Hf3TaB8 (P6/mmm)

Hf3TaB8 was derived from HfB2 (P6/mmm) by replacing 25% of the Hf by Ta in an ordered pattern.

Method
PBEsol: plane-wave DFT (VASP), gave the structure
PET-OMAD-S: machine-learned potential, relaxed for itself

Computing times, on virtual CPUs of a shared server
Method | k-points | One run
PBEsol (VASP) | 10×6×6 | 2.4 min on 1 CPU
PET-OMAD-S | n/a | under 1 s on 1 CPU
One run is the wall time to compute the 12-atom cell from scratch, at fixed geometry with those k-points, plus any analysis of its bands, orbitals and charges, which differs between methods.

The thermal expansion is from quasi-harmonic theory to first order, for the perfect crystal. Against 85 measured crystals, PBEsol's mean coefficient was typically 8% off in insulators and 12% in metals, mostly too low, and one time in ten a quarter off or more. The phonons were computed in supercells, with k-meshes of their own and a smearing of 0.3 eV. The learned potential's expansion is only a rough guide: typically 10% off PBEsol's, and at times a third or more. A metal's electrons add a small part, which the learned potential leaves out. The heat capacity is that of harmonic phonons and any free electrons at the static lattice, with the work of expansion. Against 97 measured crystals, PBEsol's heat capacity was typically 1.5% off, and one time in ten 5% or more.

Structure
data_Hf3TaB8
_symmetry_space_group_name_H-M 'P6/mmm'
_symmetry_Int_Tables_number 191
_cell_length_a 6.225
_cell_length_b 6.225
_cell_length_c 3.409
_cell_angle_alpha 90
_cell_angle_beta 90
_cell_angle_gamma 120
loop_
_atom_site_label
_atom_site_fract_x
_atom_site_fract_y
_atom_site_fract_z
B1 0.1657 0.3314 0.5
B2 0.3333 0.6667 0.5
Ta1 0 0 0
Hf1 0 0.5 0

Properties
Property | PBEsol | PET-OMAD-S
Formation energy (eV/atom) | −1.007 | −0.979
Volume per atom (Å³) | 9.53 | 9.52
Mean linear thermal expansion coefficient at 300 K (10⁻⁶/K) | 5.04 | 6.62
Heat capacity at constant pressure at 300 K (J/(K·mol of atoms)) | 16.2 | 16.9

It has no band gap in PBEsol, and the states at the Fermi level are mainly Hf d, Ta d and B p.

Stability
At 0 K, PBEsol finds no imaginary vibration at the zone centre. Its PBEsol energy of mixing from HfB2 and TaB2 in the P6/mmm structure is −9 meV/atom.